Relaxed structures: Hf2TiC3

One point defect at a time was put into Hf2TiC3: Hf-on-Ti antisite; Hf vacancy (site 2 of 2). The perfect cell has 48 atoms. Its lattice was held, and the atoms relaxed.

Hf2TiC3 (P-3m1), relaxed in r2SCAN:
{"group": "P-3m1", "cell": {"a": 3.218, "c": 15.693}, "sites": [["C", "1a", 0, 0, 0], ["C", "1b", 0, 0, 0.5], ["C", "2d", "1/3", "2/3", 0.3278], ["C", "2d", "1/3", "2/3", 0.8441], ["Hf", "2c", 0, 0, 0.2414], ["Hf", "2d", "1/3", "2/3", 0.5862], ["Ti", "2d", "1/3", "2/3", 0.0775]]}

Hf2TiC3 (P-3m1), relaxed in PBEsol:
{"group": "P-3m1", "cell": {"a": 3.195, "c": 15.57}, "sites": [["C", "1a", 0, 0, 0], ["C", "1b", 0, 0, 0.5], ["C", "2d", "1/3", "2/3", 0.3275], ["C", "2d", "1/3", "2/3", 0.8448], ["Hf", "2c", 0, 0, 0.241], ["Hf", "2d", "1/3", "2/3", 0.5864], ["Ti", "2d", "1/3", "2/3", 0.0773]]}

Hf2TiC3 (P-3m1), relaxed in r2SCAN+rVV10:
{"group": "P-3m1", "cell": {"a": 3.211, "c": 15.657}, "sites": [["C", "1a", 0, 0, 0], ["C", "1b", 0, 0, 0.5], ["C", "2d", "1/3", "2/3", 0.1559], ["C", "2d", "1/3", "2/3", 0.6722], ["Hf", "2c", 0, 0, 0.2414], ["Hf", "2d", "1/3", "2/3", 0.4138], ["Ti", "2d", "1/3", "2/3", 0.9224]]}

A neutral Hf-on-Ti antisite in Hf2TiC3 (P-3m1), 48-atom cell, relaxed in r2SCAN:
{"group": "P3m1", "cell": {"a": 6.436, "c": 15.693}, "sites": [["C", "1a", 0, 0, 0.5003], ["C", "1a", 0, 0, 0.9991], ["C", "1b", "1/3", "2/3", 0.3287], ["C", "1b", "1/3", "2/3", 0.8431], ["C", "1c", "2/3", "1/3", 0.1568], ["C", "1c", "2/3", "1/3", 0.672], ["C", "3d", 0, 0.5, 0.5004], ["C", "3d", 0.1641, 0.3281, 0.1579], ["C", "3d", 0.1667, 0.3334, 0.6718], ["C", "3d", 0.332, 0.166, 0.8429], ["C", "3d", 0.3338, 0.1669, 0.3289], ["C", "3d", 0.5036, 0.0072, 0.998], ["Hf", "1a", 0, 0, 0.2429], ["Hf", "1a", 0, 0, 0.7574], ["Hf", "1b", "1/3", "2/3", 0.077], ["Hf", "1b", "1/3", "2/3", 0.5863], ["Hf", "1c", "2/3", "1/3", 0.4147], ["Hf", "3d", 0, 0.5, 0.758], ["Hf", "3d", 0.1667, 0.3334, 0.4145], ["Hf", "3d", 0.3334, 0.1667, 0.5862], ["Hf", "3d", 0.5006, 0.0012, 0.2429], ["Ti", "1c", "2/3", "1/3", 0.9217], ["Ti", "3d", 0.165, 0.33, 0.9206], ["Ti", "3d", 0.3336, 0.1668, 0.0777]]}

A neutral Hf-on-Ti antisite in Hf2TiC3 (P-3m1), 48-atom cell, relaxed in PBEsol:
{"group": "P3m1", "cell": {"a": 6.389, "c": 15.57}, "sites": [["C", "1a", 0, 0, 0.3285], ["C", "1a", 0, 0, 0.8438], ["C", "1b", "1/3", "2/3", 0.1561], ["C", "1b", "1/3", "2/3", 0.6723], ["C", "1c", "2/3", "1/3", 0.5004], ["C", "1c", "2/3", "1/3", 0.9992], ["C", "3d", 0.0005, 0.5002, 0.3287], ["C", "3d", 0.1667, 0.3333, 0.5004], ["C", "3d", 0.1703, 0.3407, 0.9979], ["C", "3d", 0.3332, 0.1666, 0.6721], ["C", "3d", 0.339, 0.1695, 0.1574], ["C", "3d", 0.5006, 0.0011, 0.8435], ["Hf", "1a", 0, 0, 0.0768], ["Hf", "1a", 0, 0, 0.5864], ["Hf", "1b", "1/3", "2/3", 0.4146], ["Hf", "1c", "2/3", "1/3", 0.2428], ["Hf", "1c", "2/3", "1/3", 0.7578], ["Hf", "3d", 0, 0.5, 0.5864], ["Hf", "3d", 0.1666, 0.3332, 0.7583], ["Hf", "3d", 0.1673, 0.3345, 0.2426], ["Hf", "3d", 0.3333, 0.1666, 0.4144], ["Ti", "1b", "1/3", "2/3", 0.9215], ["Ti", "3d", 0.0003, 0.5001, 0.0774], ["Ti", "3d", 0.3365, 0.1682, 0.9209]]}

A neutral Hf-on-Ti antisite in Hf2TiC3 (P-3m1), 48-atom cell, relaxed in r2SCAN+rVV10:
{"group": "P3m1", "cell": {"a": 6.422, "c": 15.657}, "sites": [["C", "1a", 0, 0, 0.5003], ["C", "1a", 0, 0, 0.9992], ["C", "1b", "1/3", "2/3", 0.3287], ["C", "1b", "1/3", "2/3", 0.8432], ["C", "1c", "2/3", "1/3", 0.1567], ["C", "1c", "2/3", "1/3", 0.672], ["C", "3d", 0, 0.5, 0.5004], ["C", "3d", 0.164, 0.3281, 0.1579], ["C", "3d", 0.1667, 0.3334, 0.6718], ["C", "3d", 0.3321, 0.166, 0.8429], ["C", "3d", 0.3338, 0.1669, 0.329], ["C", "3d", 0.5036, 0.0071, 0.998], ["Hf", "1a", 0, 0, 0.243], ["Hf", "1a", 0, 0, 0.7574], ["Hf", "1b", "1/3", "2/3", 0.0771], ["Hf", "1b", "1/3", "2/3", 0.5862], ["Hf", "1c", "2/3", "1/3", 0.4147], ["Hf", "3d", 0.0001, 0.5, 0.758], ["Hf", "3d", 0.1667, 0.3334, 0.4145], ["Hf", "3d", 0.3334, 0.1667, 0.5862], ["Hf", "3d", 0.5006, 0.0012, 0.243], ["Ti", "1c", "2/3", "1/3", 0.9216], ["Ti", "3d", 0.165, 0.3301, 0.9206], ["Ti", "3d", 0.3336, 0.1668, 0.0777]]}

A neutral Hf vacancy (site 2 of 2) in Hf2TiC3 (P-3m1), 48-atom cell, relaxed in r2SCAN (doubtful: the cell's symmetry or starting geometry may have kept it from a lower structure):
{"group": "P3m1", "cell": {"a": 6.436, "c": 15.693}, "sites": [["C", "1a", 0, 0, 0.3286], ["C", "1a", 0, 0, 0.8432], ["C", "1b", "1/3", "2/3", 0.1556], ["C", "1b", "1/3", "2/3", 0.6711], ["C", "1c", "2/3", "1/3", 0.0001], ["C", "1c", "2/3", "1/3", 0.5012], ["C", "3d", 0.0011, 0.5005, 0.8447], ["C", "3d", 0.1663, 0.3326, 0.9998], ["C", "3d", 0.1723, 0.3447, 0.497], ["C", "3d", 0.3334, 0.1667, 0.156], ["C", "3d", 0.3445, 0.1723, 0.6759], ["C", "3d", 0.5003, 0.0006, 0.3274], ["Hf", "1b", "1/3", "2/3", 0.4118], ["Hf", "1c", "2/3", "1/3", 0.2424], ["Hf", "1c", "2/3", "1/3", 0.7601], ["Hf", "3d", 0, 0.5, 0.5862], ["Hf", "3d", 0.1646, 0.3292, 0.7556], ["Hf", "3d", 0.1664, 0.3327, 0.2413], ["Hf", "3d", 0.3294, 0.1647, 0.4165], ["Ti", "1a", 0, 0, 0.0775], ["Ti", "1b", "1/3", "2/3", 0.9208], ["Ti", "3d", 0, 0.5, 0.0774], ["Ti", "3d", 0.3323, 0.1661, 0.9224]]}

A neutral Hf vacancy (site 2 of 2) in Hf2TiC3 (P-3m1), 48-atom cell, relaxed in PBEsol (doubtful: the cell's symmetry or starting geometry may have kept it from a lower structure):
{"group": "P3m1", "cell": {"a": 6.389, "c": 15.57}, "sites": [["C", "1a", 0, 0, 0.3283], ["C", "1a", 0, 0, 0.8439], ["C", "1b", "1/3", "2/3", 0.155], ["C", "1b", "1/3", "2/3", 0.6714], ["C", "1c", "2/3", "1/3", 0.5011], ["C", "1c", "2/3", "1/3", 0], ["C", "3d", 0.0008, 0.5004, 0.845], ["C", "3d", 0.1665, 0.3329, 0.9998], ["C", "3d", 0.1714, 0.3429, 0.4977], ["C", "3d", 0.3334, 0.1667, 0.1554], ["C", "3d", 0.3427, 0.1713, 0.6754], ["C", "3d", 0.5002, 0.0005, 0.3275], ["Hf", "1b", "1/3", "2/3", 0.4119], ["Hf", "1c", "2/3", "1/3", 0.2417], ["Hf", "1c", "2/3", "1/3", 0.7604], ["Hf", "3d", 0, 0.5, 0.5864], ["Hf", "3d", 0.165, 0.3299, 0.7565], ["Hf", "3d", 0.1664, 0.3327, 0.2409], ["Hf", "3d", 0.33, 0.165, 0.416], ["Ti", "1a", 0, 0, 0.0773], ["Ti", "1b", "1/3", "2/3", 0.9214], ["Ti", "3d", 0, 0.5, 0.0772], ["Ti", "3d", 0.3323, 0.1661, 0.9227]]}

A neutral Hf vacancy (site 2 of 2) in Hf2TiC3 (P-3m1), 48-atom cell, relaxed in r2SCAN+rVV10 (doubtful: the cell's symmetry or starting geometry may have kept it from a lower structure):
{"group": "P3m1", "cell": {"a": 6.422, "c": 15.657}, "sites": [["C", "1a", 0, 0, 0.3286], ["C", "1a", 0, 0, 0.8432], ["C", "1b", "1/3", "2/3", 0.1556], ["C", "1b", "1/3", "2/3", 0.6711], ["C", "1c", "2/3", "1/3", 0.0001], ["C", "1c", "2/3", "1/3", 0.5012], ["C", "3d", 0.001, 0.5005, 0.8446], ["C", "3d", 0.1664, 0.3327, 0.9998], ["C", "3d", 0.172, 0.344, 0.4972], ["C", "3d", 0.3334, 0.1667, 0.156], ["C", "3d", 0.3439, 0.1719, 0.6756], ["C", "3d", 0.5003, 0.0005, 0.3275], ["Hf", "1b", "1/3", "2/3", 0.4119], ["Hf", "1c", "2/3", "1/3", 0.2424], ["Hf", "1c", "2/3", "1/3", 0.76], ["Hf", "3d", 0, 0.5, 0.5862], ["Hf", "3d", 0.1647, 0.3294, 0.7557], ["Hf", "3d", 0.1664, 0.3327, 0.2414], ["Hf", "3d", 0.3295, 0.1648, 0.4165], ["Ti", "1a", 0, 0, 0.0775], ["Ti", "1b", "1/3", "2/3", 0.9209], ["Ti", "3d", 0, 0.5, 0.0775], ["Ti", "3d", 0.3323, 0.1661, 0.9223]]}
